Relaxed structures: HfAl3

In HfAl3, every Al atom was replaced by Zn, Ge or Cd. Each began in the structure of HfAl3, and the atoms and the lattice relaxed within its symmetry.

HfAl3 (I4/mmm), relaxed in WC (SIESTA):
{"group": "I4/mmm", "cell": {"a": 3.973, "c": 17.048}, "sites": [["Al", "4c", 0, 0.5, 0], ["Al", "4d", 0, 0.5, 0.25], ["Al", "4e", 0, 0, 0.375], ["Hf", "4e", 0, 0, 0.1195]]}

HfZn3 (I4/mmm), relaxed in WC (SIESTA):
{"group": "I4/mmm", "cell": {"a": 4.075, "c": 14.781}, "sites": [["Hf", "4e", 0, 0, 0.1256], ["Zn", "4c", 0, 0.5, 0], ["Zn", "4d", 0, 0.5, 0.25], ["Zn", "4e", 0, 0, 0.365]]}

HfGe3 (I4/mmm), unstable to distortion according to a learned potential, relaxed in r2SCAN (VASP):
{"group": "I4/mmm", "cell": {"a": 3.789, "c": 20.495}, "sites": [["Ge", "4c", 0, 0.5, 0], ["Ge", "4d", 0, 0.5, 0.25], ["Ge", "4e", 0, 0, 0.3857], ["Hf", "4e", 0, 0, 0.1437]]}

HfCd3 (I4/mmm), relaxed in r2SCAN (VASP):
{"group": "I4/mmm", "cell": {"a": 4.463, "c": 16.672}, "sites": [["Cd", "4c", 0, 0.5, 0], ["Cd", "4d", 0, 0.5, 0.25], ["Cd", "4e", 0, 0, 0.3693], ["Hf", "4e", 0, 0, 0.1234]]}

HfCd3 (I4/mmm), held on the lattice of HfAl3, relaxed in r2SCAN (VASP):
{"group": "I4/mmm", "cell": {"a": 3.973, "c": 17.055}, "sites": [["Cd", "4c", 0, 0.5, 0], ["Cd", "4d", 0, 0.5, 0.25], ["Cd", "4e", 0, 0, 0.3709], ["Hf", "4e", 0, 0, 0.1243]]}
